Relaxed structures: CdZn5S5Se

One point defect at a time was put into CdZn5S5Se: Se-on-Zn antisite (site 2 of 3); O interstitial; Cu interstitial. The perfect cell has 24 atoms. Its lattice was held, and the atoms relaxed.

CdZn5S5Se (R3), relaxed in r2SCAN:
{"group": "R3", "cell": {"a": 6.745, "c": 19.172}, "sites": [["Cd", "3a", 0, 0, 0.3322], ["S", "3a", 0, 0, 0.201], ["S", "3a", 0, 0, 0.5409], ["S", "9b", 0.0035, 0.3535, 0.377], ["Se", "3a", 0, 0, 0.8778], ["Zn", "3a", 0, 0, 0.0054], ["Zn", "3a", 0, 0, 0.6652], ["Zn", "9b", 0.0068, 0.3352, 0.1655]]}

CdZn5S5Se (R3), relaxed in PBEsol:
{"group": "R3", "cell": {"a": 6.699, "c": 19.046}, "sites": [["Cd", "3a", 0, 0, 0.3319], ["S", "3a", 0, 0, 0.2009], ["S", "3a", 0, 0, 0.5411], ["S", "9b", 0.0036, 0.3526, 0.377], ["Se", "3a", 0, 0, 0.8778], ["Zn", "3a", 0, 0, 0.0056], ["Zn", "3a", 0, 0, 0.6652], ["Zn", "9b", 0.0074, 0.3357, 0.1655]]}

A neutral Se-on-Zn antisite (site 2 of 3) in CdZn5S5Se (R3), 24-atom cell, relaxed in r2SCAN:
24
Lattice="-6.7452 0 0 -3.3726 -5.8415 0 3.3726 -1.9472 12.7811" pbc="T T T"
Zn -3.259 -1.907 0.003
Cd -6.738 -3.954 0.056
Se -3.319 -5.841 2.389
S -3.335 -1.905 2.371
S -6.717 -3.875 2.542
Zn -4.466 -3.807 3.17
Zn -1.144 -1.966 3.205
Zn -7.776 -5.836 3.252
S -4.515 -3.87 5.486
S -1.037 -1.842 5.504
S -7.925 -5.629 5.556
Zn -3.392 -5.743 6.276
Zn 0.051 -3.739 6.284
Cd -3.382 -1.813 6.427
S -3.657 -5.793 8.596
Se -0.042 -3.815 8.649
S -3.363 -2.037 8.973
Zn -4.603 -3.925 9.557
Zn -1.041 -1.894 9.568
Se -1.524 -6.439 9.939
S -4.493 -3.853 11.908
S -1.118 -2.097 11.909
S -0.884 -5.9 12.187
Zn -3.264 -2.091 12.762

A neutral Se-on-Zn antisite (site 2 of 3) in CdZn5S5Se (R3), 24-atom cell, relaxed in PBEsol:
24
Lattice="-6.699 0 0 -3.3495 -5.8015 0 3.3495 -1.9338 12.6975" pbc="T T T"
Zn -3.251 -1.881 0.007
Cd -6.704 -3.906 0.058
Se -3.297 -5.793 2.371
S -3.311 -1.885 2.359
S -6.673 -3.841 2.528
Zn -4.435 -3.773 3.146
Zn -7.721 -5.791 3.227
Zn -1.136 -1.946 3.187
S -7.854 -5.588 5.52
S -4.472 -3.842 5.454
S -1.018 -1.828 5.477
Zn -3.35 -5.7 6.235
Zn -6.634 -3.71 6.253
Cd -3.347 -1.801 6.381
S -3.617 -5.778 8.549
Se -0.054 -3.859 8.608
S -3.324 -2.047 8.891
Zn -4.565 -3.899 9.497
Zn -1.022 -1.917 9.51
Se -1.541 -6.413 9.853
S -4.475 -3.812 11.828
S -1.118 -2.061 11.833
S -0.907 -5.835 12.106
Zn -3.26 -2.05 12.666

A neutral O interstitial in CdZn5S5Se (R3), 24-atom cell, relaxed in r2SCAN:
25
Lattice="-6.7452 0 0 -3.3726 -5.8415 0 3.3726 -1.9472 12.7811" pbc="T T T"
Cd -6.529 -3.885 0.084
O -2.677 -2.017 1.828
Se -3.544 -5.736 2.358
S -4.224 -1.954 2.426
S -6.911 -3.999 2.568
Zn -1.132 -1.98 3.096
Zn -8.098 -5.766 3.386
Zn -4.763 -3.956 3.413
S -1.11 -1.93 5.465
S -1.33 -5.712 5.68
S -4.67 -4.046 5.696
Zn -0.138 -3.847 6.369
Cd -3.455 -1.943 6.379
Zn -3.499 -5.898 6.482
S -3.33 -5.866 8.831
Se 0.041 -3.864 8.795
S -3.296 -1.924 8.898
Zn -1.096 -5.876 9.61
Zn -4.359 -3.888 9.557
Zn -1.095 -1.893 9.689
S -0.821 -5.815 11.932
S -4.284 -3.797 11.875
S -0.986 -2.051 12.008
Zn 0.305 -3.899 12.624
Zn -6.569 -7.763 12.706

A neutral O interstitial in CdZn5S5Se (R3), 24-atom cell, relaxed in PBEsol:
25
Lattice="-6.699 0 0 -3.3495 -5.8015 0 3.3495 -1.9338 12.6975" pbc="T T T"
Cd -6.476 -3.86 0.091
O -2.674 -2.006 1.811
Se -3.531 -5.692 2.343
S -4.24 -1.937 2.37
S -6.874 -3.975 2.551
Zn -1.134 -1.966 3.076
Zn -8.052 -5.735 3.37
Zn -4.74 -3.913 3.399
S -1.103 -1.915 5.428
S -1.312 -5.678 5.649
S -4.629 -4.009 5.667
Zn -0.134 -3.816 6.328
Cd -3.422 -1.927 6.348
Zn -3.471 -5.859 6.439
Se 0.045 -3.839 8.742
S -3.303 -5.829 8.77
S -3.268 -1.911 8.843
Zn -1.09 -5.839 9.548
Zn -4.322 -3.865 9.492
Zn -1.084 -1.878 9.631
S -4.237 -3.778 11.796
S -0.816 -5.778 11.855
S -0.969 -2.033 11.934
Zn 0.313 -3.874 12.526
Zn -6.516 -7.712 12.625

A neutral Cu interstitial in CdZn5S5Se (R3), 24-atom cell, spin-polarized, relaxed in r2SCAN:
25
Lattice="-6.7452 0 0 -3.3726 -5.8415 0 3.3726 -1.9472 12.7811" pbc="T T T"
Cu -5.535 -2.011 1.591
Se -3.385 -5.788 2.327
S -3.313 -1.934 2.44
S -6.753 -3.912 2.538
Zn -7.831 -5.86 3.263
Zn -4.51 -3.825 3.288
Zn -1.101 -1.961 3.273
S -7.95 -5.742 5.566
S -4.543 -4.014 5.578
S -0.969 -1.917 5.575
Zn -6.745 -3.895 6.299
Zn -3.361 -5.833 6.442
Cd -3.355 -1.946 6.386
Se -0.027 -3.896 8.719
S -3.38 -5.826 8.787
S -3.375 -1.969 8.883
Zn -1.153 -5.899 9.551
Zn -4.488 -3.899 9.579
Zn -1.145 -1.889 9.564
S -0.967 -5.912 11.857
S -4.69 -3.788 11.892
S -1.156 -1.99 11.884
Zn -3.353 -2.044 12.616
Cd -3.34 -5.76 12.711
Zn -0.145 -3.912 12.726

A neutral Cu interstitial in CdZn5S5Se (R3), 24-atom cell, spin-polarized, relaxed in PBEsol:
25
Lattice="-6.699 0 0 -3.3495 -5.8015 0 3.3495 -1.9338 12.6975" pbc="T T T"
Cu -5.518 -1.983 1.604
Se -3.375 -5.728 2.311
S -3.285 -1.919 2.401
S -6.714 -3.89 2.508
Zn -7.787 -5.833 3.228
Zn -1.085 -1.943 3.242
Zn -4.492 -3.771 3.267
S -7.892 -5.709 5.522
S -4.509 -3.977 5.543
S -0.97 -1.903 5.534
Zn -6.702 -3.868 6.252
Zn -3.336 -5.793 6.393
Cd -3.33 -1.929 6.354
S -3.355 -5.788 8.725
Se -0.027 -3.871 8.661
S -3.351 -1.953 8.832
Zn -1.15 -5.857 9.496
Zn -4.452 -3.877 9.511
Zn -1.134 -1.876 9.504
S -0.963 -5.872 11.793
S -4.646 -3.777 11.815
S -1.141 -1.988 11.814
Zn -3.325 -2.038 12.54
Cd -3.317 -5.734 12.63
Zn -0.127 -3.892 12.655
